BaV3O8 (P21/m)

The starting structure is Materials Project mp-29037.

Method
VASP relaxed the atoms and the lattice in PBE+U, with PBE PAW potentials (O, V_pv, Ba_sv_GW), a 520 eV cutoff, Gaussian smearing of 0.05 eV, U = 3.25 eV on V d and 3×4×3 k-points along the computed cell's own vectors. r2SCAN was run once at that geometry, with no U, from the same starting spins. The spins are collinear and spin–orbit coupling is left out, so no moment has an orbital part. An atom's moment is the part within a sphere round it, so the atoms' moments needn't add up to the cell's. In a test, such moments on V to Ni lay typically 0.2 to 0.4 μB from measured ordered moments. In a test, a search of spin orders like the one below ended with antiparallel spins for three in four known antiferromagnets, and with parallel ones for seven in eight ferromagnets.

Computing times, on virtual CPUs of a shared Intel Xeon server
Method | k-points | Work | Runs | Total CPU time
PBE+U (VASP) | 3×4×3 | 1 cell of 24 atoms, relaxed | 3 | 1.9 h
r2SCAN (VASP) | 3×4×3 | 1 cell of 24 atoms, fixed geometry | 1 | 69 min
A total includes any relaxation, mostly from another method's geometry, and further runs for band edges, spin states, other properties or references, whose cells and meshes can differ.

The PBE+U formation energy is against the pure elements, each relaxed by the same method but with no U on V. It includes the fitted corrections of Wang et al. (2021) that the Materials Project uses: −0.687 eV for each O and −1.700 eV for each V. In a test on known compounds, such values lay typically 0.05 eV per atom from measured enthalpies, and over 0.18 in one case of ten. It doesn't show whether the crystal is stable against other compounds.

Results
Property | Method and value
Net spin moment of the 24-atom cell | PBE+U gives 2.00 μB, r2SCAN gives 1.99 μB
Formation energy | PBE+U gives −2.644 eV/atom
Volume | PBE+U gives 14.23 Å³ per atom

In PBE+U the state given has parallel spins, and a gap at the computed k-points. Its spins started with sizes of 3 μB on V. The crystal was first relaxed from a start with parallel spins, and one other pattern of signs was then tried at that geometry. The first state is the one given. The other had antiparallel spins that cancel, and lay within 1 meV per atom of V of it, above or below. So small a difference leaves the true order open. The relaxation kept the symmetry of the atoms and their starting spins. Any distortions of under 0.02 Å were then averaged out.

Structure
The crystal is monoclinic (P21/m). Its 24-atom cell in JSON:
{"lattice_angstrom": [[7.6085, 0.0, -0.0351], [0.0, 5.6345, 0.0], [-2.5183, 0.0, 7.9803]], "species": ["O", "O", "O", "O", "O", "O", "O", "O", "O", "O", "O", "O", "O", "O", "O", "O", "V", "V", "V", "V", "V", "V", "Ba", "Ba"], "fractional": [[0.9715, 0.503, 0.6992], [0.9715, 0.997, 0.6992], [0.3704, 0.9976, 0.2243], [0.9284, 0.25, 0.9868], [0.6622, 0.75, 0.0714], [0.0285, 0.003, 0.3008], [0.6662, 0.25, 0.5188], [0.3135, 0.75, 0.8062], [0.3704, 0.5024, 0.2243], [0.0285, 0.497, 0.3008], [0.3338, 0.75, 0.4812], [0.0716, 0.75, 0.0132], [0.6296, 0.4976, 0.7757], [0.3378, 0.25, 0.9286], [0.6296, 0.0024, 0.7757], [0.6865, 0.25, 0.1938], [0.5663, 0.75, 0.864], [0.918, 0.25, 0.1843], [0.7924, 0.25, 0.7238], [0.082, 0.75, 0.8157], [0.2076, 0.75, 0.2762], [0.4337, 0.25, 0.136], [0.291, 0.25, 0.5993], [0.709, 0.75, 0.4007]]}

Spin moments in μB, in the same order of atoms:
PBE+U: −0.01 −0.01 −0.01 −0.01 0.00 −0.01 −0.09 0.00 −0.01 −0.01 −0.09 −0.01 −0.01 0.00 −0.01 0.00 0.05 0.05 1.01 0.05 1.01 0.05 0.00 0.00
r2SCAN: −0.01 −0.01 −0.01 −0.02 −0.01 −0.01 −0.11 0.00 −0.01 −0.01 −0.11 −0.02 −0.01 −0.01 −0.01 0.00 0.08 0.08 0.95 0.08 0.95 0.08 0.00 0.00